Relaxed structures: Ir6NiGa5

The outermost plane of Ga on both faces of a (001) film of Ir6NiGa5 was replaced by Al, Cd or In. The film has 24 atoms in its cell. They relaxed, at the in-plane lattice that an earlier step gave it.

A (001) film of Ir6NiGa5, about 13 Å thick ({110} on the underlying cubic axes), spin-polarized, relaxed in PBEsol:
24
Lattice="6.0002 0 0 0 4.2329 0 0 0 23.6187" pbc="T T F"
Ga 0 0 6.208
Ga 3 0 6.412
Ir 1.473 2.116 6.646
Ir 4.527 2.116 6.646
Ga 0 2.116 8.644
Ni 3 2.116 8.611
Ir 1.502 0 8.669
Ir 4.498 0 8.669
Ga 0 0 10.741
Ga 3 0 10.686
Ir 1.502 2.116 10.763
Ir 4.499 2.116 10.763
Ir 1.499 0 12.856
Ir 4.502 0 12.856
Ga 0 2.116 12.932
Ga 3 2.116 12.878
Ir 1.498 2.116 14.95
Ir 4.502 2.116 14.95
Ni 0 0 15.008
Ga 3 0 14.975
Ir 1.527 0 16.973
Ir 4.473 0 16.973
Ga 0 2.116 17.207
Ga 3 2.116 17.411

A (001) film of Ir6NiGa5, about 13 Å thick ({110} on the underlying cubic axes), with Al for the outermost Ga, spin-polarized, relaxed in PBEsol:
24
Lattice="6.0002 0 0 0 4.2329 0 0 0 24.2016" pbc="T T F"
Al 0 0 6.636
Ga 3 0 6.65
Ir 1.495 2.116 6.938
Ir 4.505 2.116 6.938
Ga 0 2.116 8.927
Ni 3 2.116 8.913
Ir 1.503 0 8.951
Ir 4.497 0 8.951
Ga 0 0 11.027
Ga 3 0 10.98
Ir 1.5 2.116 11.055
Ir 4.5 2.116 11.055
Ir 1.5 0 13.147
Ir 4.5 0 13.147
Ga 0 2.116 13.221
Ga 3 2.116 13.175
Ni 0 0 15.289
Ga 3 0 15.275
Ir 1.497 2.116 15.25
Ir 4.503 2.116 15.25
Ir 1.505 0 17.264
Ir 4.495 0 17.264
Ga 0 2.116 17.552
Al 3 2.116 17.566

A (001) film of Ir6NiGa5, about 13 Å thick ({110} on the underlying cubic axes), with Cd for the outermost Ga, spin-polarized, relaxed in PBEsol:
24
Lattice="6.0002 0 0 0 4.2329 0 0 0 24.2016" pbc="T T F"
Cd 0 0 6.138
Ga 3 0 6.683
Ir 1.563 2.116 6.969
Ir 4.437 2.116 6.969
Ga 0 2.116 8.891
Ir 1.511 0 8.958
Ir 4.489 0 8.958
Ni 3 2.116 8.962
Ga 0 0 11.019
Ga 3 0 10.965
Ir 1.487 2.116 11.067
Ir 4.513 2.116 11.067
Ir 1.513 0 13.134
Ir 4.487 0 13.134
Ga 0 2.116 13.237
Ga 3 2.116 13.183
Ni 0 0 15.239
Ir 1.489 2.116 15.244
Ir 4.511 2.116 15.244
Ga 3 0 15.31
Ir 1.437 0 17.233
Ir 4.563 0 17.233
Ga 0 2.116 17.519
Cd 3 2.116 18.063

A (001) film of Ir6NiGa5, about 13 Å thick ({110} on the underlying cubic axes), with In for the outermost Ga, spin-polarized, relaxed in PBEsol:
24
Lattice="6.0002 0 0 0 4.2329 0 0 0 24.2016" pbc="T T F"
In 0 0 6.188
Ga 3 0 6.703
Ir 1.547 2.116 6.945
Ir 4.454 2.116 6.945
Ga 0 2.116 8.893
Ni 3 2.116 8.939
Ir 1.501 0 8.969
Ir 4.499 0 8.969
Ga 0 0 11.036
Ga 3 0 10.973
Ir 1.49 2.116 11.056
Ir 4.51 2.116 11.056
Ir 1.51 0 13.146
Ir 4.49 0 13.146
Ga 0 2.116 13.228
Ga 3 2.116 13.165
Ir 1.499 2.116 15.233
Ir 4.501 2.116 15.233
Ni 0 0 15.263
Ga 3 0 15.309
Ir 1.454 0 17.256
Ir 4.547 0 17.256
Ga 0 2.116 17.498
In 3 2.116 18.014
